Crystal record: CuPtNiAl3 (Amm2)

This crystal was built from CoPtNiAl3 (Amm2; itself made from NiAl by substitution) by replacing Co by Cu.

Method
The geometry is from r2SCAN (VASP, 500 eV cutoff) under symmetry constraints. Values from the machine-learned potential PET-OMat-S follow a separate relaxation.

Computing times, on virtual CPUs of a shared Intel Xeon server
Method | k-points | One run
r2SCAN (VASP) | 13×10×10 | not given
r2SCAN (GPAW) | 13×10×10 | 6.1 min on 8 CPUs
PET-OMat-S | n/a | under 1 s on 1 CPU
One run is the wall time to compute the 6-atom cell from scratch, at fixed geometry with those k-points, plus any analysis of its bands, orbitals and charges, which differs between methods.

The properties listed below are for a state with no moment on Ni. The density of states is a broadened average over interpolated bands, and can be 20% or more from the value at the Fermi level itself.

Structure
data_CuPtNiAl3
_symmetry_space_group_name_H-M 'Amm2'
_symmetry_Int_Tables_number 38
_cell_length_a 3.064
_cell_length_b 4.133
_cell_length_c 12.354
_cell_angle_alpha 90
_cell_angle_beta 90
_cell_angle_gamma 90
loop_
_atom_site_label
_atom_site_fract_x
_atom_site_fract_y
_atom_site_fract_z
Al1 0.5 0 0.506
Al2 0.5 0 0.8247
Al3 0.5 0 0.1704
Cu1 0 0 0.335
Ni1 0 0 0.6655
Pt1 0 0 0.9985

Properties
Method | Formation energy (eV/atom) | Volume per atom (Å³) | Bulk modulus (GPa) | Density of states at E_F (states/eV per atom)
r2SCAN | −0.665 | 13.04 | n/a | 0.20
PET-OMat-S | −0.612 | 13.38 | 151 | n/a

It has no band gap in r2SCAN. The force field EAM has no result, as it relaxes the parent to another structure.

Stability
At 0 K, PET-OMat-S finds no imaginary vibration in a supercell of 12 atoms.